Relaxed structures: Ba2SeH2

Films of Ba2SeH2 with (10-11) faces were cut to different thicknesses. Each has the bulk's composition, and bare surfaces. Indices refer to the conventional cell of the ordered crystal (P-3m1). The in-plane lattice was held at the bulk's, and all atoms relaxed.

Ba2SeH2 (P-3m1), relaxed in PBEsol (our DFT code):
{"group": "P-3m1", "cell": {"a": 4.523, "c": 7.401}, "sites": [["Ba", "2d", "1/3", "2/3", 0.2587], ["H", "2d", "1/3", "2/3", 0.6206], ["Se", "1a", 0, 0, 0]]}

Ba2SeH2 (P-3m1), relaxed in BLYP (SIESTA):
{"group": "P-3m1", "cell": {"a": 4.688, "c": 7.631}, "sites": [["Ba", "2d", "1/3", "2/3", 0.2587], ["H", "2d", "1/3", "2/3", 0.6177], ["Se", "1a", 0, 0, 0]]}

The (10-11) surface of Ba2SeH2 (P-3m1), 6.9 Å film, relaxed in HSE06 (our DFT code):
10
Lattice="4.5856 0 0 -2.2928 8.4827 0 0 0 19.2948" pbc="T T F"
Ba 0 7.474 7.417
Se 2.293 1.993 7.676
H 2.293 6.654 7.813
H 0 5.813 9.338
Ba 2.293 4.505 9.437
Ba 0 1.062 9.858
H 0 8.236 9.957
H 2.293 7.395 11.482
Se 0 3.573 11.619
Ba 0 6.575 11.878

The (10-11) surface of Ba2SeH2 (P-3m1), 6.9 Å film, relaxed in PBEsol (our DFT code):
10
Lattice="4.5226 0 0 -2.2613 8.374 0 0 0 19.2948" pbc="T T F"
Ba 0 7.381 7.446
Se 2.261 1.99 7.673
H 2.261 6.717 8.071
H 0 5.75 9.377
Ba 2.261 4.472 9.486
Ba 0 1.023 9.809
H 0 8.119 9.918
H 2.261 7.152 11.223
Se 0 3.505 11.622
Ba 0 6.488 11.849

The (10-11) surface of Ba2SeH2 (P-3m1), 6.9 Å film, relaxed in r2SCAN (our DFT code):
10
Lattice="4.5934 0 0 -2.2967 8.5051 0 0 0 19.2948" pbc="T T F"
Ba 0 7.507 7.413
Se 2.297 2.022 7.66
H 2.297 6.759 7.908
H 0 5.824 9.334
Ba 2.297 4.53 9.46
Ba 0 1.051 9.835
H 0 8.262 9.961
H 2.297 7.327 11.386
Se 0 3.559 11.635
Ba 0 6.579 11.881

The (10-11) surface of Ba2SeH2 (P-3m1), 6.9 Å film, relaxed in BLYP (SIESTA):
10
Lattice="4.6878 0 0 -2.3439 8.6443 0 0 0 19.2948" pbc="T T F"
Ba 0 7.604 7.36
H 2.344 6.666 7.513
Se 2.344 2.005 7.657
H 0 5.924 9.285
Ba 2.344 4.577 9.352
Ba 0 1.095 9.943
H 0 8.393 10.01
Se 0 3.667 11.638
H 2.344 7.651 11.782
Ba 0 6.712 11.935

The (10-11) surface of Ba2SeH2 (P-3m1), 10.4 Å film, relaxed in HSE06 (our DFT code):
15
Lattice="4.5856 0 0 -2.2928 8.4827 0 0 0 22.7615" pbc="T T F"
H 2.293 6.37 6.638
Ba 0 7.421 6.64
Se 2.293 1.582 8.045
H 0 5.968 8.615
Ba 2.293 4.665 9.178
Ba 0 0.829 10.189
H 2.293 6.77 10.969
Se 0 3.711 11.381
H 2.293 0.652 11.792
Ba 0 6.593 12.573
Ba 2.293 2.757 13.583
H 0 1.454 14.146
Se 2.293 5.84 14.717
Ba 0 0 16.122
H 2.293 1.052 16.124

The (10-11) surface of Ba2SeH2 (P-3m1), 10.4 Å film, relaxed in PBEsol (our DFT code):
15
Lattice="4.5226 0 0 -2.2613 8.374 0 0 0 22.7615" pbc="T T F"
Ba 0 7.391 6.807
H 2.261 6.32 6.978
Se 2.261 1.669 8.077
H 0 6.205 8.975
Ba 2.261 4.676 9.286
Ba 0 0.773 10.205
H 2.261 6.656 11.089
Se 0 3.663 11.381
H 2.261 0.671 11.673
Ba 0 6.554 12.556
Ba 2.261 2.651 13.475
H 0 1.121 13.786
Se 2.261 5.658 14.685
H 2.261 1.006 15.783
Ba 2.261 8.31 15.955

The (10-11) surface of Ba2SeH2 (P-3m1), 10.4 Å film, relaxed in r2SCAN (our DFT code):
15
Lattice="4.5934 0 0 -2.2967 8.5051 0 0 0 22.7615" pbc="T T F"
H 2.297 6.413 6.73
Ba 0 7.483 6.668
Se 2.297 1.646 8.029
H 0 6.137 8.739
Ba 2.297 4.719 9.21
Ba 0 0.819 10.181
H 2.297 6.789 11.022
Se 0 3.721 11.381
H 2.297 0.653 11.739
Ba 0 6.622 12.581
Ba 2.297 2.722 13.552
H 0 1.305 14.023
Se 2.297 5.795 14.732
H 2.297 1.029 16.032
Ba 2.297 8.463 16.094

The (10-11) surface of Ba2SeH2 (P-3m1), 13.9 Å film, relaxed in HSE06 (our DFT code):
20
Lattice="4.5856 0 0 -2.2928 8.4827 0 0 0 26.2282" pbc="T T F"
Ba 0 7.449 6.65
H 2.293 6.412 6.755
Se 2.293 1.665 7.942
H 0 6.123 8.735
Ba 2.293 4.708 9.26
Ba 0 0.81 10.062
H 2.293 6.814 11.121
Se 0 3.67 11.395
H 2.293 0.613 11.63
Ba 0 6.645 12.689
Ba 2.293 2.632 13.539
H 2.293 0.181 14.598
Se 2.293 5.607 14.834
H 0 2.463 15.107
Ba 2.293 8.467 16.166
Ba 0 4.569 16.968
H 2.293 3.154 17.493
Se 0 7.612 18.286
H 0 2.865 19.473
Ba 2.293 1.829 19.578

The (10-11) surface of Ba2SeH2 (P-3m1), 13.9 Å film, relaxed in PBEsol (our DFT code):
20
Lattice="4.5226 0 0 -2.2613 8.374 0 0 0 26.2282" pbc="T T F"
Ba 0 7.448 6.856
H 2.261 6.437 7.178
Se 2.261 1.775 8.008
H 0 6.423 9.129
Ba 2.261 4.727 9.416
Ba 0 0.751 10.09
H 2.261 6.727 11.251
Se 0 3.615 11.412
H 2.261 0.638 11.636
Ba 0 6.579 12.68
Ba 2.261 2.579 13.548
H 2.261 0.146 14.592
Se 2.261 5.543 14.816
H 0 2.431 14.977
Ba 0 0.033 16.138
Ba 0 4.431 16.813
H 2.261 2.736 17.099
Se 0 7.383 18.221
H 0 2.721 19.05
Ba 2.261 1.711 19.373

The (10-11) surface of Ba2SeH2 (P-3m1), 13.9 Å film, relaxed in r2SCAN (our DFT code):
20
Lattice="4.5934 0 0 -2.2967 8.5051 0 0 0 26.2282" pbc="T T F"
Ba 0 7.522 6.684
H 2.297 6.478 6.857
Se 2.297 1.739 7.93
H 0 6.317 8.865
Ba 2.297 4.767 9.299
Ba 0 0.803 10.047
H 2.297 6.844 11.165
Se 0 3.68 11.388
H 2.297 0.626 11.618
Ba 0 6.671 12.684
Ba 2.297 2.63 13.544
H 2.297 0.171 14.61
Se 2.297 5.622 14.84
H 0 2.458 15.063
Ba 2.297 8.498 16.181
Ba 0 4.534 16.93
H 2.297 2.985 17.364
Se 0 7.562 18.298
H 0 2.824 19.371
Ba 2.297 1.78 19.544

The (10-11) surface of Ba2SeH2 (P-3m1), 17.3 Å film, relaxed in HSE06 (our DFT code):
25
Lattice="4.5856 0 0 -2.2928 8.4827 0 0 0 29.695" pbc="T T F"
Ba 0 7.503 6.635
H 2.293 6.464 6.764
Se 2.293 1.713 7.93
H 0 6.214 8.745
Ba 2.293 4.761 9.248
Ba 0 0.814 10.04
H 2.293 6.831 11.149
Se 0 3.692 11.348
H 2.293 0.602 11.619
Ba 0 6.643 12.727
Ba 2.293 2.63 13.462
H 2.293 0.221 14.679
Se 2.293 5.566 14.847
H 0 2.429 15.016
Ba 0 0.02 16.233
Ba 0 4.49 16.968
H 0 2.048 18.076
Se 0 7.44 18.347
H 2.293 4.302 18.546
Ba 2.293 1.836 19.655
Ba 2.293 6.372 20.447
H 0 4.918 20.95
Se 0 0.937 21.765
H 2.293 4.669 22.931
Ba 0 3.63 23.06

The (10-11) surface of Ba2SeH2 (P-3m1), 17.3 Å film, relaxed in PBEsol (our DFT code):
25
Lattice="4.5226 0 0 -2.2613 8.374 0 0 0 29.695" pbc="T T F"
Ba 0 7.427 6.82
H 2.261 6.408 7.125
Se 2.261 1.739 8.015
H 0 6.369 9.067
Ba 2.261 4.715 9.387
Ba 0 0.717 10.09
H 2.261 6.691 11.259
Se 0 3.603 11.387
H 2.261 0.594 11.647
Ba 0 6.548 12.746
Ba 2.261 2.584 13.488
H 2.261 0.199 14.677
Se 2.261 5.495 14.847
H 0 2.417 15.018
Ba 0 0.032 16.207
Ba 0 4.442 16.949
H 0 2.022 18.048
Se 0 7.387 18.308
H 2.261 4.299 18.436
Ba 2.261 1.899 19.605
Ba 2.261 6.275 20.308
H 0 4.621 20.628
Se 0 0.877 21.68
H 2.261 4.582 22.57
Ba 0 3.563 22.875

The (10-11) surface of Ba2SeH2 (P-3m1), 17.3 Å film, relaxed in r2SCAN (our DFT code):
25
Lattice="4.5934 0 0 -2.2967 8.5051 0 0 0 29.695" pbc="T T F"
Ba 0 7.544 6.639
H 2.297 6.5 6.817
Se 2.297 1.749 7.909
H 0 6.339 8.815
Ba 2.297 4.789 9.26
Ba 0 0.791 10.018
H 2.297 6.841 11.164
Se 0 3.69 11.335
H 2.297 0.604 11.602
Ba 0 6.659 12.719
Ba 2.297 2.634 13.459
H 2.297 0.218 14.678
Se 2.297 5.581 14.847
H 0 2.439 15.017
Ba 0 0.023 16.236
Ba 0 4.503 16.976
H 0 2.053 18.093
Se 0 7.472 18.36
H 2.297 4.321 18.531
Ba 2.297 1.866 19.677
Ba 2.297 6.373 20.435
H 0 4.823 20.88
Se 0 0.908 21.786
H 2.297 4.662 22.878
Ba 0 3.618 23.056
